Relaxed structures: TaNb4CN4

One point defect at a time was put into TaNb4CN4: N vacancy (site 3 of 4); N vacancy (site 4 of 4); Nb vacancy (site 1 of 4). The perfect cell has 50 atoms. Its lattice was held, and the atoms relaxed.

A neutral N vacancy (site 3 of 4) in TaNb4CN4 (I4mm), 50-atom cell, relaxed in r2SCAN:
{"group": "I4", "cell": {"a": 6.962, "c": 22.401}, "sites": [["C", "2a", 0, 0, 0.9999], ["C", "8c", 0.1001, 0.3012, 0.5003], ["N", "2a", 0, 0, 0.1951], ["N", "2a", 0, 0, 0.3991], ["N", "2a", 0, 0, 0.7948], ["N", "8c", 0.0947, 0.2976, 0.1034], ["N", "8c", 0.101, 0.296, 0.6969], ["N", "8c", 0.1039, 0.2937, 0.8978], ["N", "8c", 0.1144, 0.2864, 0.3042], ["Nb", "2a", 0, 0, 0.0935], ["Nb", "2a", 0, 0, 0.2958], ["Nb", "2a", 0, 0, 0.4991], ["Nb", "2a", 0, 0, 0.9065], ["Nb", "8c", 0.089, 0.3192, 0.7956], ["Nb", "8c", 0.0918, 0.2831, 0.5968], ["Nb", "8c", 0.0961, 0.3088, 0.4043], ["Nb", "8c", 0.104, 0.3023, 0.0004], ["Ta", "2a", 0, 0, 0.6893], ["Ta", "8c", 0.0929, 0.3016, 0.2061]]}

A neutral N vacancy (site 3 of 4) in TaNb4CN4 (I4mm), 50-atom cell, relaxed in PBEsol:
{"group": "I4", "cell": {"a": 6.929, "c": 22.157}, "sites": [["C", "2a", 0, 0, 0.9996], ["C", "8c", 0.1001, 0.3008, 0.5], ["N", "2a", 0, 0, 0.1959], ["N", "2a", 0, 0, 0.3985], ["N", "2a", 0, 0, 0.7957], ["N", "8c", 0.0952, 0.2992, 0.1033], ["N", "8c", 0.1012, 0.2971, 0.6977], ["N", "8c", 0.1033, 0.2946, 0.8986], ["N", "8c", 0.1131, 0.2893, 0.3032], ["Nb", "2a", 0, 0, 0.0946], ["Nb", "2a", 0, 0, 0.2963], ["Nb", "2a", 0, 0, 0.4978], ["Nb", "2a", 0, 0, 0.905], ["Nb", "8c", 0.092, 0.317, 0.7969], ["Nb", "8c", 0.0936, 0.2875, 0.597], ["Nb", "8c", 0.0958, 0.3069, 0.403], ["Nb", "8c", 0.1031, 0.3018, 0.0008], ["Ta", "2a", 0, 0, 0.6913], ["Ta", "8c", 0.0953, 0.302, 0.205]]}

A neutral N vacancy (site 4 of 4) in TaNb4CN4 (I4mm), 50-atom cell, relaxed in r2SCAN:
{"group": "I4", "cell": {"a": 6.962, "c": 22.401}, "sites": [["C", "2a", 0, 0, 0.8088], ["C", "8c", 0.0971, 0.3005, 0.3], ["N", "2a", 0, 0, 0.1975], ["N", "2a", 0, 0, 0.4049], ["N", "2a", 0, 0, 0.6081], ["N", "8c", 0.0915, 0.3068, 0.1014], ["N", "8c", 0.0917, 0.2998, 0.496], ["N", "8c", 0.0969, 0.303, 0.9017], ["N", "8c", 0.0987, 0.2999, 0.6977], ["Nb", "2a", 0, 0, 0.0919], ["Nb", "2a", 0, 0, 0.3007], ["Nb", "2a", 0, 0, 0.7078], ["Nb", "2a", 0, 0, 0.9115], ["Nb", "8c", 0.0971, 0.2906, 0.799], ["Nb", "8c", 0.1001, 0.2996, 0.2052], ["Nb", "8c", 0.1015, 0.2954, 0.3947], ["Nb", "8c", 0.1084, 0.2876, 0.594], ["Ta", "2a", 0, 0, 0.5074], ["Ta", "8c", 0.0925, 0.2811, 0.0019]]}

A neutral N vacancy (site 4 of 4) in TaNb4CN4 (I4mm), 50-atom cell, relaxed in PBEsol:
{"group": "I4", "cell": {"a": 6.929, "c": 22.157}, "sites": [["C", "2a", 0, 0, 0.8056], ["C", "8c", 0.0994, 0.2997, 0.2999], ["N", "2a", 0, 0, 0.1979], ["N", "2a", 0, 0, 0.4038], ["N", "2a", 0, 0, 0.6056], ["N", "8c", 0.0926, 0.3074, 0.1012], ["N", "8c", 0.0926, 0.3004, 0.4968], ["N", "8c", 0.0986, 0.3019, 0.9016], ["N", "8c", 0.0998, 0.2993, 0.6981], ["Nb", "2a", 0, 0, 0.0947], ["Nb", "2a", 0, 0, 0.3001], ["Nb", "2a", 0, 0, 0.7055], ["Nb", "2a", 0, 0, 0.9088], ["Nb", "8c", 0.0981, 0.2964, 0.7997], ["Nb", "8c", 0.0994, 0.301, 0.204], ["Nb", "8c", 0.101, 0.2985, 0.3957], ["Nb", "8c", 0.1095, 0.2902, 0.5953], ["Ta", "2a", 0, 0, 0.5058], ["Ta", "8c", 0.0933, 0.2841, 0.0019]]}

A neutral Nb vacancy (site 1 of 4) in TaNb4CN4 (I4mm), 50-atom cell, relaxed in r2SCAN:
{"group": "I4", "cell": {"a": 6.962, "c": 22.401}, "sites": [["C", "2a", 0, 0, 0.7918], ["C", "8c", 0.0972, 0.301, 0.2979], ["N", "2a", 0, 0, 0.1977], ["N", "2a", 0, 0, 0.4056], ["N", "2a", 0, 0, 0.6094], ["N", "2a", 0, 0, 0.9927], ["N", "8c", 0.091, 0.3079, 0.1033], ["N", "8c", 0.0931, 0.307, 0.4974], ["N", "8c", 0.0956, 0.3109, 0.699], ["N", "8c", 0.0974, 0.3012, 0.9037], ["Nb", "2a", 0, 0, 0.0939], ["Nb", "2a", 0, 0, 0.2993], ["Nb", "2a", 0, 0, 0.8929], ["Nb", "8c", 0.0954, 0.2864, 0.7982], ["Nb", "8c", 0.0993, 0.2948, 0.3918], ["Nb", "8c", 0.1039, 0.2826, 0.5991], ["Nb", "8c", 0.1116, 0.3003, 0.2038], ["Ta", "2a", 0, 0, 0.5082], ["Ta", "8c", 0.1086, 0.29, 0.0068]]}

A neutral Nb vacancy (site 1 of 4) in TaNb4CN4 (I4mm), 50-atom cell, relaxed in PBEsol:
{"group": "I4", "cell": {"a": 6.929, "c": 22.157}, "sites": [["C", "2a", 0, 0, 0.7948], ["C", "8c", 0.0985, 0.3001, 0.2979], ["N", "2a", 0, 0, 0.1978], ["N", "2a", 0, 0, 0.4039], ["N", "2a", 0, 0, 0.608], ["N", "2a", 0, 0, 0.9954], ["N", "8c", 0.0922, 0.3077, 0.1026], ["N", "8c", 0.0947, 0.3084, 0.6991], ["N", "8c", 0.0954, 0.3054, 0.4976], ["N", "8c", 0.0983, 0.3008, 0.9032], ["Nb", "2a", 0, 0, 0.0957], ["Nb", "2a", 0, 0, 0.2988], ["Nb", "2a", 0, 0, 0.8953], ["Nb", "8c", 0.0957, 0.2906, 0.798], ["Nb", "8c", 0.0989, 0.2973, 0.393], ["Nb", "8c", 0.1033, 0.2844, 0.6001], ["Nb", "8c", 0.1098, 0.2987, 0.2026], ["Ta", "2a", 0, 0, 0.5065], ["Ta", "8c", 0.1064, 0.2934, 0.0056]]}
